Relaxed structures: Ga4NP2As

The P and As atoms of Ga4NP2As were arranged in different patterns on the sites that they share. All patterns used one cell of 16 atoms with 6 of these sites, and the atoms and the lattice relaxed.

Ga4NP2As (P3m1), P3m1 order with 20% unlike pairs, relaxed in r2SCAN (VASP):
{"group": "P3m1", "cell": {"a": 3.735, "c": 12.299}, "sites": [["As", "1a", 0, 0, 0.5504], ["Ga", "1a", 0, 0, 0.2691], ["Ga", "1a", 0, 0, 0.7486], ["Ga", "1c", "2/3", "1/3", 0.009], ["Ga", "1c", "2/3", "1/3", 0.469], ["N", "1c", "2/3", "1/3", 0.3105], ["P", "1a", 0, 0, 0.0767], ["P", "1c", "2/3", "1/3", 0.8167]]}

Ga4NP2As (P3m1), P3m1 order with 20% unlike pairs, relaxed in PBEsol (VASP):
{"group": "P3m1", "cell": {"a": 3.725, "c": 12.286}, "sites": [["As", "1a", 0, 0, 0.5507], ["Ga", "1a", 0, 0, 0.2696], ["Ga", "1a", 0, 0, 0.7489], ["Ga", "1c", "2/3", "1/3", 0.0092], ["Ga", "1c", "2/3", "1/3", 0.4678], ["N", "1c", "2/3", "1/3", 0.3098], ["P", "1a", 0, 0, 0.0769], ["P", "1c", "2/3", "1/3", 0.8171]]}

Ga4NP2As (P3m1), P3m1 order with 40% unlike pairs, relaxed in r2SCAN (VASP):
{"group": "P3m1", "cell": {"a": 3.737, "c": 12.287}, "sites": [["As", "1c", "2/3", "1/3", 0.1857], ["Ga", "1a", 0, 0, 0.2644], ["Ga", "1a", 0, 0, 0.7268], ["Ga", "1c", "2/3", "1/3", 0.5262], ["Ga", "1c", "2/3", "1/3", 0.9867], ["N", "1c", "2/3", "1/3", 0.6856], ["P", "1a", 0, 0, 0.4551], ["P", "1a", 0, 0, 0.9196]]}

Ga4NP2As (P3m1), P3m1 order with 40% unlike pairs, relaxed in PBEsol (VASP):
{"group": "P3m1", "cell": {"a": 3.725, "c": 12.283}, "sites": [["As", "1c", "2/3", "1/3", 0.1852], ["Ga", "1a", 0, 0, 0.2657], ["Ga", "1a", 0, 0, 0.7257], ["Ga", "1c", "2/3", "1/3", 0.527], ["Ga", "1c", "2/3", "1/3", 0.9861], ["N", "1c", "2/3", "1/3", 0.6859], ["P", "1a", 0, 0, 0.4555], ["P", "1a", 0, 0, 0.9189]]}

Ga4NP2As (P3m1), P3m1 order with 30% unlike pairs, relaxed in r2SCAN (VASP):
{"group": "P3m1", "cell": {"a": 3.735, "c": 24.587}, "sites": [["As", "1a", 0, 0, 0.5918], ["As", "1b", "1/3", "2/3", 0.962], ["Ga", "1a", 0, 0, 0.0011], ["Ga", "1a", 0, 0, 0.262], ["Ga", "1a", 0, 0, 0.4924], ["Ga", "1a", 0, 0, 0.7619], ["Ga", "1b", "1/3", "2/3", 0.131], ["Ga", "1b", "1/3", "2/3", 0.3624], ["Ga", "1b", "1/3", "2/3", 0.6312], ["Ga", "1b", "1/3", "2/3", 0.8623], ["N", "1a", 0, 0, 0.3418], ["N", "1a", 0, 0, 0.8416], ["P", "1a", 0, 0, 0.0966], ["P", "1b", "1/3", "2/3", 0.2267], ["P", "1b", "1/3", "2/3", 0.4588], ["P", "1b", "1/3", "2/3", 0.7264]]}

Ga4NP2As (P3m1), P3m1 order with 30% unlike pairs, relaxed in PBEsol (VASP):
{"group": "P3m1", "cell": {"a": 3.724, "c": 24.576}, "sites": [["As", "1a", 0, 0, 0.5914], ["As", "1b", "1/3", "2/3", 0.9617], ["Ga", "1a", 0, 0, 0.0017], ["Ga", "1a", 0, 0, 0.2624], ["Ga", "1a", 0, 0, 0.4918], ["Ga", "1a", 0, 0, 0.7623], ["Ga", "1b", "1/3", "2/3", 0.1314], ["Ga", "1b", "1/3", "2/3", 0.3617], ["Ga", "1b", "1/3", "2/3", 0.6317], ["Ga", "1b", "1/3", "2/3", 0.8615], ["N", "1a", 0, 0, 0.3419], ["N", "1a", 0, 0, 0.8418], ["P", "1a", 0, 0, 0.0968], ["P", "1b", "1/3", "2/3", 0.2268], ["P", "1b", "1/3", "2/3", 0.4583], ["P", "1b", "1/3", "2/3", 0.7266]]}

Ga4NP2As (P3m1), P3m1 order with 10% unlike pairs, relaxed in r2SCAN (VASP):
{"group": "P3m1", "cell": {"a": 3.735, "c": 24.59}, "sites": [["As", "1a", 0, 0, 0.5959], ["As", "1b", "1/3", "2/3", 0.458], ["Ga", "1a", 0, 0, 0.2579], ["Ga", "1a", 0, 0, 0.4969], ["Ga", "1a", 0, 0, 0.7662], ["Ga", "1a", 0, 0, 0.9965], ["Ga", "1b", "1/3", "2/3", 0.1267], ["Ga", "1b", "1/3", "2/3", 0.3578], ["Ga", "1b", "1/3", "2/3", 0.6356], ["Ga", "1b", "1/3", "2/3", 0.8666], ["N", "1a", 0, 0, 0.3378], ["N", "1a", 0, 0, 0.8457], ["P", "1a", 0, 0, 0.0925], ["P", "1b", "1/3", "2/3", 0.2226], ["P", "1b", "1/3", "2/3", 0.7306], ["P", "1b", "1/3", "2/3", 0.9626]]}

Ga4NP2As (P3m1), P3m1 order with 10% unlike pairs, relaxed in PBEsol (VASP):
{"group": "P3m1", "cell": {"a": 3.724, "c": 24.576}, "sites": [["As", "1a", 0, 0, 0.5957], ["As", "1b", "1/3", "2/3", 0.4573], ["Ga", "1a", 0, 0, 0.2578], ["Ga", "1a", 0, 0, 0.4969], ["Ga", "1a", 0, 0, 0.7669], ["Ga", "1a", 0, 0, 0.9967], ["Ga", "1b", "1/3", "2/3", 0.1268], ["Ga", "1b", "1/3", "2/3", 0.3566], ["Ga", "1b", "1/3", "2/3", 0.6363], ["Ga", "1b", "1/3", "2/3", 0.8666], ["N", "1a", 0, 0, 0.3376], ["N", "1a", 0, 0, 0.8461], ["P", "1a", 0, 0, 0.0925], ["P", "1b", "1/3", "2/3", 0.2225], ["P", "1b", "1/3", "2/3", 0.731], ["P", "1b", "1/3", "2/3", 0.9627]]}
